Crystal record: In3Ga3Se4Te2 (Cm)

The starting structure is that of InSe (R3m), with 1/3 of the Se replaced by Te and 1/2 of the In replaced by Ga in one ordered arrangement.

PBE+D3(BJ): plane-wave DFT (GPAW), gave the structure
PET-MAD-S 1.6+D3(BJ): machine-learned potential, relaxed for itself

Computing times, on virtual CPUs of a shared server
Method | k-points | One run
PBE+D3(BJ) (GPAW) | 7×7×7 | 7 min on 8 CPUs
PET-MAD-S 1.6+D3(BJ) | n/a | under 1 s on 1 CPU
One run is the wall time to compute the 12-atom cell from scratch, at fixed geometry with those k-points, plus any analysis of its bands, orbitals and charges, which differs between methods.

Spin-orbit coupling is left out of the properties listed below, though the crystal holds Te.

Band gap (eV): PBE+D3(BJ) gives 0.35
Formation energy (eV/atom): PBE+D3(BJ) gives −0.435, PET-MAD-S 1.6+D3(BJ) gives −0.587
Volume per atom (Å³): PBE+D3(BJ) gives 28.62, PET-MAD-S 1.6+D3(BJ) gives 28.83
Bulk modulus (GPa): PET-MAD-S 1.6+D3(BJ) gives 28
Harmonic-mean electron mass (m_e): PBE+D3(BJ) gives 0.079

In PBE+D3(BJ) the gap is direct; the valence edge is mainly Se p and Te p.

At 0 K, PET-MAD-S 1.6+D3(BJ) finds no imaginary vibration in a supercell of 24 atoms.

data_In3Ga3Se4Te2
_symmetry_space_group_name_H-M 'Cm'
_symmetry_Int_Tables_number 8
_cell_length_a 16.667
_cell_length_b 4.006
_cell_length_c 12.341
_cell_angle_alpha 90
_cell_angle_beta 123.53
_cell_angle_gamma 90
loop_
_atom_site_label
_atom_site_fract_x
_atom_site_fract_y
_atom_site_fract_z
Ga1 0.5323 0 0.3813
Ga2 0.6651 0 0.3485
Ga3 0.3325 0 0.6668
Se1 0.8351 0 0.5437
Se2 0.5665 0 0.6042
Se3 0.5036 0 0.8525
Se4 0.2203 0 0.9374
In1 0.8451 0 0.0278
In2 0.991 0 0.9845
In3 0.1915 0 0.703
Te1 0.1799 0 0.2166
Te2 0.9063 0 0.2913